Relaxed structures: Pb3P2As4I4

In Pb3P2As4I4, every I atom was replaced by Cl or Br. Each began in the structure of Pb3P2As4I4, and the atoms and the lattice relaxed within its symmetry.

Pb3P2As4I4 (P3m1), unstable to distortion according to a learned potential, relaxed in rev-vdW-DF2 (VASP):
{"group": "P3m1", "cell": {"a": 7.118, "c": 10.52}, "sites": [["As", "1a", 0, 0, 0.9918], ["As", "3d", 0.1632, 0.3264, 0.3224], ["I", "1c", "2/3", "1/3", 0.0755], ["I", "3d", 0.0122, 0.5061, 0.6572], ["P", "1a", 0, 0, 0.202], ["P", "1c", "2/3", "1/3", 0.7804], ["Pb", "1a", 0, 0, 0.5257], ["Pb", "1b", "1/3", "2/3", 0.131], ["Pb", "1c", "2/3", "1/3", 0.3549]]}

Pb3P2As4Br4 (P3m1), held on the lattice of Pb3P2As4I4, relaxed in rev-vdW-DF2 (VASP):
{"group": "P3m1", "cell": {"a": 7.118, "c": 10.517}, "sites": [["As", "1a", 0, 0, 0.9923], ["As", "3d", 0.1628, 0.3255, 0.323], ["Br", "1c", "2/3", "1/3", 0.0778], ["Br", "3d", 0.5037, 0.0073, 0.6648], ["P", "1a", 0, 0, 0.2014], ["P", "1c", "2/3", "1/3", 0.7702], ["Pb", "1a", 0, 0, 0.5251], ["Pb", "1b", "1/3", "2/3", 0.1325], ["Pb", "1c", "2/3", "1/3", 0.3372]]}
